Hexagonal Pd3Ge2 from first principles

Pd3Ge2 was modelled from Ni3Ge2 (P-6m2; itself made from Co3Ge2 by substitution) by replacing Ni by Pd.

Structure relaxed by PBEsol in the program VASP. Relaxed separately: the machine-learned potential PET-OMat-S.

Computing times, on virtual CPUs of a shared server
Method | k-points | One run
PBEsol (VASP) | 10×10×7 | not given
r2SCAN (GPAW) | 10×10×7 | 8.9 min on 2 CPUs
PET-OMat-S | n/a | under 1 s on 1 CPU
One run is the wall time to compute the 5-atom cell from scratch, at fixed geometry with those k-points, plus any analysis of its bands, orbitals and charges, which differs between methods.

A machine-learned potential finds that this structure, once disturbed, distorts and gains at least 97 meV per atom. The density of states is a broadened average over interpolated bands, and can be 20% or more from the value at the Fermi level itself.

Method | Formation energy (eV/atom) | Volume per atom (Å³) | Density of states at E_F (states/eV per atom)
PBEsol | −0.335 | 16.14 | 0.50
PET-OMat-S | −0.326 | 16.95 | n/a

It has no band gap in PBEsol, and the states at the Fermi level are mainly Pd d.

At 0 K, PET-OMat-S finds it unstable against strain.

The crystal is hexagonal (P-6m2). Its primitive cell in fractional coordinates:
a, b, c = 4.127, 4.127, 5.471 Å; α, β, γ = 90°, 90°, 120°
Pd 0.6667 0.3333 0.2393
Pd 0.6667 0.3333 0.7607
Pd 0 0 0.5
Ge 0 0 0
Ge 0.3333 0.6667 0.5